Relaxed structures: Zr4CuP

In Zr4CuP, one P atom in 4 was replaced by B, C or S. All runs used one cell of 24 atoms, in which the atoms and the lattice relaxed.

Zr4CuP (P4/mcc), relaxed in HSE06:
{"group": "P4/mcc", "cell": {"a": 6.488, "c": 5.354}, "sites": [["Cu", "2a", 0, 0, 0.25], ["P", "2c", 0.5, 0.5, 0.25], ["Zr", "8m", 0.1611, 0.3497, 0]]}

Zr4CuP (P4/mcc), relaxed in HISS:
{"group": "P4/mcc", "cell": {"a": 6.491, "c": 5.354}, "sites": [["Cu", "2a", 0, 0, 0.25], ["P", "2c", 0.5, 0.5, 0.25], ["Zr", "8m", 0.1615, 0.35, 0]]}

B substituting for P in Zr4CuP (P4/mcc), 1 in 4, relaxed in r2SCAN:
{"group": "I4", "cell": {"a": 9.153, "c": 10.687}, "sites": [["B", "2a", 0, 0, 0.099], ["Cu", "4b", 0, 0.5, 0.1285], ["Cu", "4b", 0, 0.5, 0.3712], ["P", "2a", 0, 0, 0.3729], ["P", "2a", 0, 0, 0.6269], ["P", "2a", 0, 0, 0.8992], ["Zr", "8c", 0.0898, 0.7625, 0.2442], ["Zr", "8c", 0.0913, 0.2476, 0.5015], ["Zr", "8c", 0.0928, 0.2492, 0.0032], ["Zr", "8c", 0.0947, 0.7574, 0.7506]]}

B substituting for P in Zr4CuP (P4/mcc), 1 in 4, relaxed in PBEsol:
{"group": "I4", "cell": {"a": 9.088, "c": 10.465}, "sites": [["B", "2a", 0, 0, 0.1032], ["Cu", "4b", 0, 0.5, 0.128], ["Cu", "4b", 0, 0.5, 0.3717], ["P", "2a", 0, 0, 0.3744], ["P", "2a", 0, 0, 0.625], ["P", "2a", 0, 0, 0.896], ["Zr", "8c", 0.0898, 0.7629, 0.2446], ["Zr", "8c", 0.0921, 0.2474, 0.5011], ["Zr", "8c", 0.0925, 0.2479, 0.0029], ["Zr", "8c", 0.0944, 0.7579, 0.7506]]}

B substituting for P in Zr4CuP (P4/mcc), 1 in 4, relaxed in HSE06:
{"group": "I4", "cell": {"a": 9.148, "c": 10.679}, "sites": [["B", "2a", 0, 0, 0.099], ["Cu", "4b", 0, 0.5, 0.1281], ["Cu", "4b", 0, 0.5, 0.3716], ["P", "2a", 0, 0, 0.3721], ["P", "2a", 0, 0, 0.6283], ["P", "2a", 0, 0, 0.8985], ["Zr", "8c", 0.0906, 0.7648, 0.2437], ["Zr", "8c", 0.0927, 0.244, 0.5022], ["Zr", "8c", 0.0943, 0.2465, 0.0034], ["Zr", "8c", 0.0961, 0.7598, 0.7501]]}

B substituting for P in Zr4CuP (P4/mcc), 1 in 4, relaxed in HISS:
{"group": "I4", "cell": {"a": 9.148, "c": 10.711}, "sites": [["B", "2a", 0, 0, 0.098], ["Cu", "4b", 0, 0.5, 0.1277], ["Cu", "4b", 0, 0.5, 0.372], ["P", "2a", 0, 0, 0.3706], ["P", "2a", 0, 0, 0.6298], ["P", "2a", 0, 0, 0.8992], ["Zr", "8c", 0.0905, 0.7642, 0.244], ["Zr", "8c", 0.0925, 0.2426, 0.502], ["Zr", "8c", 0.0946, 0.2459, 0.0032], ["Zr", "8c", 0.096, 0.7598, 0.7504]]}

C substituting for P in Zr4CuP (P4/mcc), 1 in 4, relaxed in r2SCAN:
{"group": "I422", "cell": {"a": 9.098, "c": 10.717}, "sites": [["C", "2b", 0, 0, 0.5], ["Cu", "4c", 0, 0.5, 0], ["Cu", "4d", 0, 0.5, 0.25], ["P", "2a", 0, 0, 0], ["P", "4e", 0, 0, 0.2389], ["Zr", "16k", 0.0878, 0.236, 0.3788], ["Zr", "16k", 0.0959, 0.25, 0.8771]]}

C substituting for P in Zr4CuP (P4/mcc), 1 in 4, relaxed in PBEsol:
{"group": "I422", "cell": {"a": 9.014, "c": 10.558}, "sites": [["C", "2b", 0, 0, 0.5], ["Cu", "4c", 0, 0.5, 0], ["Cu", "4d", 0, 0.5, 0.25], ["P", "2a", 0, 0, 0], ["P", "4e", 0, 0, 0.2401], ["Zr", "16k", 0.0879, 0.2353, 0.3789], ["Zr", "16k", 0.0954, 0.249, 0.8768]]}

C substituting for P in Zr4CuP (P4/mcc), 1 in 4, relaxed in HSE06:
{"group": "I422", "cell": {"a": 9.099, "c": 10.684}, "sites": [["C", "2b", 0, 0, 0.5], ["Cu", "4c", 0, 0.5, 0], ["Cu", "4d", 0, 0.5, 0.25], ["P", "2a", 0, 0, 0], ["P", "4e", 0, 0, 0.2382], ["Zr", "16k", 0.0889, 0.2333, 0.3789], ["Zr", "16k", 0.0973, 0.2475, 0.8777]]}

C substituting for P in Zr4CuP (P4/mcc), 1 in 4, relaxed in HISS:
{"group": "I422", "cell": {"a": 9.108, "c": 10.682}, "sites": [["C", "2b", 0, 0, 0.5], ["Cu", "4c", 0, 0.5, 0], ["Cu", "4d", 0, 0.5, 0.25], ["P", "2a", 0, 0, 0], ["P", "4e", 0, 0, 0.2373], ["Zr", "16k", 0.0886, 0.2332, 0.3786], ["Zr", "16k", 0.0975, 0.2472, 0.8777]]}

S substituting for P in Zr4CuP (P4/mcc), 1 in 4, relaxed in r2SCAN:
{"group": "I422", "cell": {"a": 9.153, "c": 10.8}, "sites": [["Cu", "4c", 0, 0.5, 0], ["Cu", "4d", 0, 0.5, 0.25], ["P", "2a", 0, 0, 0], ["P", "4e", 0, 0, 0.2318], ["S", "2b", 0, 0, 0.5], ["Zr", "16k", 0.0913, 0.2436, 0.3724], ["Zr", "16k", 0.0956, 0.2508, 0.8764]]}

S substituting for P in Zr4CuP (P4/mcc), 1 in 4, relaxed in PBEsol:
{"group": "I422", "cell": {"a": 9.054, "c": 10.665}, "sites": [["Cu", "4c", 0, 0.5, 0], ["Cu", "4d", 0, 0.5, 0.25], ["P", "2a", 0, 0, 0], ["P", "4e", 0, 0, 0.2342], ["S", "2b", 0, 0, 0.5], ["Zr", "16k", 0.0915, 0.2428, 0.373], ["Zr", "16k", 0.0952, 0.2497, 0.8763]]}

S substituting for P in Zr4CuP (P4/mcc), 1 in 4, relaxed in HSE06:
{"group": "I422", "cell": {"a": 9.15, "c": 10.764}, "sites": [["Cu", "4c", 0, 0.5, 0], ["Cu", "4d", 0, 0.5, 0.25], ["P", "2a", 0, 0, 0], ["P", "4e", 0, 0, 0.2318], ["S", "2b", 0, 0, 0.5], ["Zr", "16k", 0.0918, 0.2415, 0.3719], ["Zr", "16k", 0.0969, 0.2488, 0.8762]]}

S substituting for P in Zr4CuP (P4/mcc), 1 in 4, relaxed in HISS:
{"group": "I422", "cell": {"a": 9.159, "c": 10.762}, "sites": [["Cu", "4c", 0, 0.5, 0], ["Cu", "4d", 0, 0.5, 0.25], ["P", "2a", 0, 0, 0], ["P", "4e", 0, 0, 0.2307], ["S", "2b", 0, 0, 0.5], ["Zr", "16k", 0.0916, 0.2412, 0.3715], ["Zr", "16k", 0.0973, 0.2486, 0.8762]]}
